Relaxed structures: CuBC4N4

In CuBC4N4, one Cu atom in 4 was replaced by Cl, Br or Ir. All runs used one cell of 40 atoms, in which the atoms and the lattice relaxed.

CuBC4N4 (P-43m), relaxed in r2SCAN+SOC:
{"group": "P-43m", "cell": {"a": 5.385}, "sites": [["B", "1b", 0.5, 0.5, 0.5], ["C", "4e", 0.3303, 0.3303, 0.3303], ["Cu", "1a", 0, 0, 0], ["N", "4e", 0.2067, 0.2067, 0.2067]]}

Cl substituting for Cu in CuBC4N4 (P-43m), 1 in 4, relaxed in r2SCAN:
40
Lattice="5.479 5.4905 -5.3573 5.4903 -5.4445 5.4149 -5.5366 -5.5866 -5.5113" pbc="T T T"
C 1.604 -1.805 -7.359
C 3.422 -3.592 -7.243
C 3.818 1.961 -6.974
N 1 -1.117 -6.657
N 4.084 -4.165 -6.492
N 4.429 1.172 -6.398
Cu 5.492 -0.06 -5.357
Cl -4.318 -5.393 -5.284
N 1.02 -4.486 -4.454
N 4.334 -1.243 -4.344
N -3.834 -4.298 -4.201
N 6.59 1.074 -4.23
C 1.791 -3.868 -3.863
C 3.645 -1.99 -3.8
C 7.191 1.837 -3.61
C -3.36 -3.55 -3.468
B 2.718 -2.962 -2.958
B 8.059 2.827 -2.725
B 8.419 -2.523 -2.444
C 1.747 -2.077 -2.072
C 3.625 -3.828 -1.988
C 1.655 -7.45 -1.808
C 3.519 1.731 -1.765
C 7.38 -1.682 -1.613
N 1.023 -1.443 -1.439
N 4.294 -4.405 -1.248
N 1.071 -6.724 -1.128
N 6.568 -1.087 -1.054
N 4.231 1.096 -1.116
Cu 5.429 -5.439 -0.066
Cu 5.374 0 -0.005
N 6.524 -4.324 1.08
N 9.617 -1.273 1.123
N 4.243 -1.117 1.097
N 4.384 -6.505 1.155
C 3.532 -1.777 1.721
C 7.141 -3.7 1.828
C 8.958 -1.906 1.827
C 3.801 -7.112 1.943
B 8.059 -2.803 2.761

Cl substituting for Cu in CuBC4N4 (P-43m), 1 in 4, relaxed in PBEsol:
40
Lattice="5.4649 5.4851 -5.3725 5.4713 -5.4574 5.4065 -5.4989 -5.5588 -5.4803" pbc="T T T"
C 3.429 -3.554 -7.257
C 1.607 -1.781 -7.348
C 3.795 1.963 -6.986
N 0.999 -1.107 -6.624
N 4.101 -4.13 -6.507
N 4.413 1.17 -6.407
Cu 5.469 -0.05 -5.381
Cl -4.272 -5.407 -5.31
N 1.038 -4.484 -4.438
N 4.349 -1.234 -4.368
N 6.552 1.081 -4.268
N 4.137 4.14 -4.279
N -3.851 -4.28 -4.197
C 1.819 -3.864 -3.847
C 3.675 -1.994 -3.807
C 7.155 1.849 -3.642
C -3.369 -3.53 -3.457
B 2.761 -2.965 -2.956
B 8.021 2.839 -2.759
B 8.377 -2.532 -2.462
C 1.816 -2.069 -2.058
C 3.659 -3.834 -1.985
C 1.657 -7.433 -1.786
C 3.501 1.727 -1.742
C 7.349 -1.685 -1.625
N 1.125 -1.411 -1.399
N 4.314 -4.424 -1.231
N 1.062 -6.691 -1.121
N 6.54 -1.081 -1.055
N 4.225 1.086 -1.099
Cu 5.417 -5.46 -0.053
Cu 5.36 -0.006 -0.01
N 6.496 -4.357 1.088
N 4.229 -1.106 1.077
N 4.376 -6.51 1.156
C 3.505 -1.76 1.705
C 7.114 -3.725 1.839
C 8.934 -1.943 1.836
C 3.779 -7.119 1.943
B 8.025 -2.826 2.772

Cl substituting for Cu in CuBC4N4 (P-43m), 1 in 4, relaxed in r2SCAN+SOC:
40
Lattice="5.4646 5.5084 -5.3116 5.4799 -5.4927 5.3417 -5.4949 -5.6254 -5.4577" pbc="T T T"
B 2.596 -2.782 -8.14
B 2.901 2.876 -7.802
C 1.653 -1.823 -7.292
C 3.51 -3.544 -7.104
C 3.799 1.933 -6.906
N 1.034 -1.135 -6.603
N 4.185 -4.018 -6.298
N 4.434 1.162 -6.33
Cu 5.521 -0.055 -5.296
Cl -4.288 -5.528 -5.228
N 1.068 -4.524 -4.484
N 4.357 -1.228 -4.277
N -3.83 -4.402 -4.162
N 6.637 1.067 -4.176
C 1.83 -3.898 -3.889
C 3.665 -1.994 -3.763
C 7.241 1.825 -3.551
C -3.367 -3.633 -3.443
B 2.741 -3 -2.961
C 1.753 -2.151 -2.058
C 3.644 -3.885 -2.007
C 1.664 -7.492 -1.796
C 3.495 1.765 -1.76
C 7.342 -1.754 -1.651
N 1.018 -1.543 -1.413
N 4.304 -4.483 -1.275
N 1.097 -6.752 -1.117
N 6.539 -1.125 -1.115
N 4.211 1.107 -1.139
Cu 5.426 -5.528 -0.091
Cu 5.372 -0.009 -0.069
N 9.483 -1.309 0.982
N 4.373 -6.618 1.1
N 6.476 -4.39 1.074
N 4.265 -1.125 1.062
C 8.871 -1.932 1.735
C 3.566 -1.784 1.701
C 7.079 -3.738 1.809
C 3.78 -7.231 1.876
B 8.005 -2.818 2.713

Br substituting for Cu in CuBC4N4 (P-43m), 1 in 4, relaxed in r2SCAN:
40
Lattice="5.5283 5.2381 -5.4863 5.5274 -5.2369 5.4867 -5.5286 -5.4432 -5.6906" pbc="T T T"
N 1.377 1.149 -9.711
C -1.957 -3.741 -7.47
C 1.744 -1.872 -7.516
C 3.765 1.838 -7.224
N -1.223 -4.351 -6.824
N 1.169 -1.222 -6.756
N 4.414 1.088 -6.636
Br -4.357 -5.439 -5.682
Cu -0.098 -5.44 -5.685
Cu 0.095 -0.1 -5.583
Cu 5.52 -0.098 -5.58
N 1.084 -4.388 -4.579
N -1.221 -6.528 -4.545
N 4.413 -1.284 -4.525
N 6.569 1.093 -4.466
N -1.055 -1.111 -4.386
N 1.167 1.024 -4.409
N 3.995 -6.158 -4.142
C -1.955 -7.14 -3.898
C 1.881 -3.851 -3.944
C 3.762 -2.034 -3.938
C 7.165 1.815 -3.792
C 3.412 -7.022 -3.648
C 7.5 -3.386 -3.535
B 2.863 -2.993 -3.058
B 2.574 -8.096 -2.851
B 8.107 2.66 -2.826
B 8.393 -2.441 -2.62
C 3.781 -3.821 -2.068
C 1.965 -2.052 -2.145
C 8.945 1.585 -2.03
C 1.633 -7.251 -1.885
C 7.409 -1.584 -1.737
N 1.363 -1.354 -1.458
N 4.471 -4.326 -1.294
N 1.038 -6.53 -1.209
N 6.611 -1.047 -1.103
C 7.269 -3.564 1.839
C 3.783 -6.851 1.876
N 4 -4.518 3.949

Br substituting for Cu in CuBC4N4 (P-43m), 1 in 4, relaxed in PBEsol:
40
Lattice="5.512 5.2677 -5.4929 5.5122 -5.2681 5.4926 -5.5117 -5.4283 -5.6532" pbc="T T T"
N 1.388 1.206 -9.707
C 1.722 -1.829 -7.506
C -1.971 -3.734 -7.403
C 3.761 1.873 -7.211
N -1.226 -4.346 -6.758
N 1.144 -1.185 -6.732
N 4.397 1.106 -6.616
Br -4.34 -5.426 -5.648
Cu -0.098 -5.426 -5.647
Cu 0.082 -0.078 -5.566
Cu 5.476 -0.078 -5.568
N 1.085 -4.398 -4.554
N 4.398 -1.262 -4.519
N 6.523 1.102 -4.471
N -1.038 -1.078 -4.369
N 1.144 1.029 -4.401
N 4.008 -6.21 -4.092
C -1.972 -7.117 -3.891
C 1.895 -3.857 -3.925
C 3.763 -2.029 -3.924
C 7.126 1.838 -3.807
C 3.407 -7.061 -3.582
C 7.497 -3.358 -3.516
B 2.878 -2.999 -3.044
B 8.065 2.697 -2.858
B 2.554 -8.12 -2.784
B 8.389 -2.425 -2.598
C 3.795 -3.83 -2.058
C 1.986 -2.066 -2.126
C 8.916 1.638 -2.059
C 1.615 -7.26 -1.835
C 7.405 -1.567 -1.717
N 1.389 -1.361 -1.429
N 4.474 -4.344 -1.271
N 1.012 -6.524 -1.171
N 6.596 -1.027 -1.087
N 4.285 -1.077 1.117
C 3.794 -6.861 1.91
C 7.235 -3.595 1.865
N 4.005 -4.482 3.944

Br substituting for Cu in CuBC4N4 (P-43m), 1 in 4, relaxed in r2SCAN+SOC:
40
Lattice="5.5287 5.2305 -5.4861 5.5276 -5.2289 5.4865 -5.5291 -5.4407 -5.6957" pbc="T T T"
N 1.373 1.142 -9.709
C 1.743 -1.874 -7.519
C 3.767 1.831 -7.226
N -1.223 -4.353 -6.832
N 1.167 -1.224 -6.759
N 4.419 1.084 -6.639
Br -4.36 -5.437 -5.688
Cu -0.097 -5.437 -5.69
Cu 0.093 -0.102 -5.586
Cu 5.525 -0.101 -5.583
N 1.084 -4.385 -4.584
N -1.221 -6.522 -4.548
N 4.417 -1.286 -4.527
N 6.573 1.091 -4.468
N -1.057 -1.112 -4.389
N 1.166 1.021 -4.412
N 3.995 -6.149 -4.146
C -1.955 -7.133 -3.9
C 1.88 -3.848 -3.949
C 3.764 -2.033 -3.942
C 7.166 1.812 -3.791
C 3.412 -7.014 -3.655
C 7.499 -3.386 -3.534
B 2.861 -2.991 -3.062
B 2.574 -8.09 -2.859
B 8.107 2.656 -2.824
B 8.393 -2.441 -2.621
C 3.778 -3.819 -2.071
C 1.964 -2.048 -2.15
C 8.945 1.581 -2.028
C 1.634 -7.246 -1.891
C 3.572 1.698 -1.783
C 7.41 -1.585 -1.736
N 1.362 -1.35 -1.463
N 4.469 -4.322 -1.296
N 1.042 -6.525 -1.213
N 6.612 -1.048 -1.102
C 7.269 -3.559 1.835
C 3.781 -6.844 1.873
N 3.998 -4.516 3.948

Ir substituting for Cu in CuBC4N4 (P-43m), 1 in 4, relaxed in r2SCAN:
40
Lattice="5.6562 4.7031 -5.6565 5.6571 -4.7035 5.6571 -5.6568 -4.7027 -5.6568" pbc="T T T"
C 1.965 -1.586 -7.461
N -1.116 -3.668 -6.886
N 1.221 -1.031 -6.776
N -1.227 -1.032 -4.544
N 4.521 -1.031 -4.524
N 1.112 -3.667 -4.436
N 4.326 -5.17 -4.334
N -4.333 -4.23 -4.335
C 1.967 1.591 -3.86
C 3.791 -1.541 -3.795
C -1.804 -6.289 -3.692
C 3.673 -5.868 -3.679
C -3.679 -3.534 -3.68
C 1.797 -3.112 -3.691
B 2.86 -6.95 -2.865
B -2.863 -2.454 -2.865
B 2.792 -2.247 -2.798
C 7.455 -1.589 -1.971
C 1.978 -1.165 -1.984
C 3.855 1.591 -1.973
C 1.863 -6.244 -1.867
C -1.867 -3.163 -1.868
C 3.684 -3.112 -1.802
N 1.324 -0.467 -1.331
N 6.77 -1.032 -1.228
N 1.134 -5.734 -1.136
N -1.137 -3.673 -1.138
N 4.428 -3.668 -1.117
Cu -0.003 -4.703 -0.004
Cu 5.654 -4.701 -0.002
Cu 5.655 0.002 -0.004
N 1.131 -3.669 1.13
N 6.879 -3.667 1.112
N 4.539 -1.031 1.22
C 3.687 -6.292 1.798
C 1.861 -3.159 1.86
B 2.858 -2.451 2.857
C 3.673 -3.532 3.672
N 4.327 -4.23 4.325
Ir 5.654 -4.7 5.652

Ir substituting for Cu in CuBC4N4 (P-43m), 1 in 4, relaxed in PBEsol:
40
Lattice="5.6292 4.72 -5.6287 5.6276 -4.7196 5.6276 -5.628 -4.7204 -5.628" pbc="T T T"
C 1.947 -1.586 -7.429
N -1.109 -3.692 -6.834
N 1.2 -1.025 -6.739
N -1.203 -1.025 -4.525
N 4.505 -1.024 -4.511
N 1.105 -3.692 -4.431
N 4.313 -5.204 -4.32
N -4.317 -4.233 -4.318
C 3.776 -1.55 -3.782
C 1.946 1.59 -3.835
C -1.799 -6.306 -3.683
C 3.653 -5.904 -3.66
C -3.658 -3.532 -3.659
C 1.795 -3.13 -3.684
B 2.84 -6.985 -2.847
B -2.846 -2.451 -2.847
B 2.783 -2.265 -2.79
C 7.423 -1.586 -1.953
C 1.971 -1.184 -1.977
C 3.829 1.59 -1.952
C 1.848 -6.27 -1.855
C -1.854 -3.166 -1.855
C 3.678 -3.13 -1.801
N 1.311 -0.484 -1.317
N 6.733 -1.025 -1.206
N 1.119 -5.744 -1.125
N -1.124 -3.692 -1.125
N 4.424 -3.692 -1.111
Cu -0.002 -4.718 -0.003
Cu 5.625 -4.718 -0.004
Cu 5.626 0.002 -0.005
N 1.119 -3.692 1.117
N 6.827 -3.692 1.103
N 4.519 -1.024 1.197
C 3.677 -6.306 1.792
C 1.848 -3.165 1.847
B 2.84 -2.45 2.839
C 3.652 -3.531 3.651
N 4.312 -4.233 4.311
Ir 5.625 -4.719 5.624

Ir substituting for Cu in CuBC4N4 (P-43m), 1 in 4, relaxed in r2SCAN+SOC:
40
Lattice="5.6561 4.7052 -5.6563 5.6566 -4.7055 5.6566 -5.6564 -4.7048 -5.6564" pbc="T T T"
C 1.964 -1.586 -7.462
N -1.117 -3.67 -6.885
N 1.22 -1.031 -6.776
N -1.226 -1.032 -4.544
N 4.521 -1.032 -4.525
N 1.113 -3.67 -4.436
N 4.327 -5.176 -4.334
N -4.333 -4.229 -4.334
C 1.965 1.591 -3.859
C 3.791 -1.541 -3.796
C -1.804 -6.291 -3.693
C 3.673 -5.874 -3.679
C -3.678 -3.533 -3.679
C 1.798 -3.115 -3.692
B 2.859 -6.954 -2.864
B -2.863 -2.453 -2.864
B 2.793 -2.249 -2.799
C 7.456 -1.588 -1.97
C 1.978 -1.169 -1.984
C 3.853 1.59 -1.972
C 1.862 -6.246 -1.867
C -1.866 -3.163 -1.867
C 3.685 -3.115 -1.804
N 1.324 -0.471 -1.331
N 6.77 -1.032 -1.227
N 1.132 -5.737 -1.137
N -1.136 -3.673 -1.137
N 4.429 -3.67 -1.118
Cu -0.002 -4.705 -0.003
Cu 5.654 -4.703 -0.003
Cu 5.654 0.002 -0.004
N 1.131 -3.671 1.13
N 6.878 -3.67 1.112
N 4.538 -1.031 1.22
C 3.687 -6.293 1.799
C 1.861 -3.161 1.859
B 2.858 -2.452 2.856
C 3.673 -3.532 3.672
N 4.327 -4.229 4.326
Ir 5.654 -4.703 5.652

Ir substituting for Cu in CuBC4N4 (P-43m), 1 in 4, relaxed in HSE06:
40
Lattice="5.6656 4.825 -5.6654 5.6665 -4.8249 5.6665 -5.6667 -4.825 -5.6667" pbc="T T T"
C 1.98 -1.658 -7.476
N 1.256 -1.074 -6.803
N 4.504 -1.051 -4.509
N 1.129 -3.747 -4.409
N 4.333 -5.319 -4.34
N -4.339 -4.325 -4.341
C 1.982 1.662 -3.865
C 3.781 -1.566 -3.786
C -1.809 -6.483 -3.687
C 3.692 -6.029 -3.698
C -3.697 -3.617 -3.698
C 1.802 -3.163 -3.685
B 2.874 -7.109 -2.881
B -2.878 -2.539 -2.879
B 2.786 -2.284 -2.793
C 7.47 -1.66 -1.986
C 1.968 -1.204 -1.975
C 3.859 1.662 -1.989
C 1.88 -6.391 -1.886
C -1.885 -3.26 -1.886
C 3.677 -3.163 -1.808
N 6.798 -1.074 -1.263
N 1.327 -0.494 -1.334
N 4.532 1.078 -1.265
N 1.158 -5.876 -1.162
N -1.162 -3.776 -1.164
N 4.402 -3.747 -1.135
Cu -0.002 -4.825 -0.003
Cu 5.663 -4.823 -0.003
Cu 5.664 0.002 -0.004
N 4.403 -5.899 1.131
N 6.925 -3.747 1.129
N 1.157 -3.772 1.155
N 4.53 -1.074 1.256
C 3.68 -6.484 1.803
C 1.88 -3.256 1.878
B 2.873 -2.536 2.872
C 3.692 -3.614 3.69
N 4.334 -4.323 4.333
Ir 5.664 -4.821 5.663
